Relaxed structures: TaMoTe4

In TaMoTe4, every Te atom was replaced by S or Se. Each began in the structure of TaMoTe4, and the atoms and the lattice relaxed within its symmetry.

TaMoTe4 (P-6m2), relaxed in r2SCAN+rVV10 (VASP):
{"group": "P-6m2", "cell": {"a": 3.62, "c": 14.104}, "sites": [["Mo", "1b", 0, 0, 0.5], ["Ta", "1c", "1/3", "2/3", 0], ["Te", "2g", 0, 0, 0.1305], ["Te", "2h", "1/3", "2/3", 0.3746]]}

TaMoTe4 (P-6m2), relaxed in LDA (SIESTA):
{"group": "P-6m2", "cell": {"a": 3.571, "c": 13.535}, "sites": [["Mo", "1b", 0, 0, 0.5], ["Ta", "1c", "1/3", "2/3", 0], ["Te", "2g", 0, 0, 0.1361], ["Te", "2h", "1/3", "2/3", 0.368]]}

TaMoSe4 (P-6m2), relaxed in LDA (SIESTA):
{"group": "P-6m2", "cell": {"a": 3.34, "c": 12.69}, "sites": [["Mo", "1b", 0, 0, 0.5], ["Se", "2g", 0, 0, 0.134], ["Se", "2h", "1/3", "2/3", 0.3696], ["Ta", "1c", "1/3", "2/3", 0]]}
